Relaxed structures: VOSe

In VOSe, every Se atom was replaced by S or Te. Each began in the structure of VOSe, and the atoms and the lattice relaxed within its symmetry.

VOS (Pmn21), spin-polarized, unstable to distortion according to a learned potential, relaxed in PBEsol (GPAW):
{"group": "Pmn2_1", "cell": {"a": 2.964, "b": 5.381, "c": 4.97}, "sites": [["O", "2a", 0, 0.4499, 0.2901], ["S", "2a", 0, 0.0486, 0.6925], ["V", "2a", 0, 0.6814, 0.0174]]}

VOTe (Pmn21), held on the lattice of VOSe, spin-polarized, relaxed in PBEsol (GPAW):
{"group": "Pmn2_1", "cell": {"a": 3.101, "b": 5.442, "c": 5.162}, "sites": [["O", "2a", 0, 0.4922, 0.3458], ["Te", "2a", 0, 0.9821, 0.6365], ["V", "2a", 0, 0.6374, 0.0177]]}
